Relaxed structures: Sr2ErPt4Ga3

In Sr2ErPt4Ga3, every Ga atom was replaced by Al, Si or In. Each began in the structure of Sr2ErPt4Ga3, and the atoms and the lattice relaxed within its symmetry.

Sr2ErPt4Si3 (P-4m2), held on the lattice of Sr2ErPt4Ga3, spin-polarized, relaxed in PBEsol (VASP):
{"group": "P-4m2", "cell": {"a": 4.291, "c": 11.175}, "sites": [["Er", "1a", 0, 0, 0], ["Pt", "1c", 0.5, 0.5, 0.5], ["Pt", "1d", 0, 0, 0.5], ["Pt", "2g", 0, 0.5, 0.8361], ["Si", "1b", 0.5, 0.5, 0], ["Si", "2g", 0, 0.5, 0.6152], ["Sr", "2g", 0, 0.5, 0.2662]]}
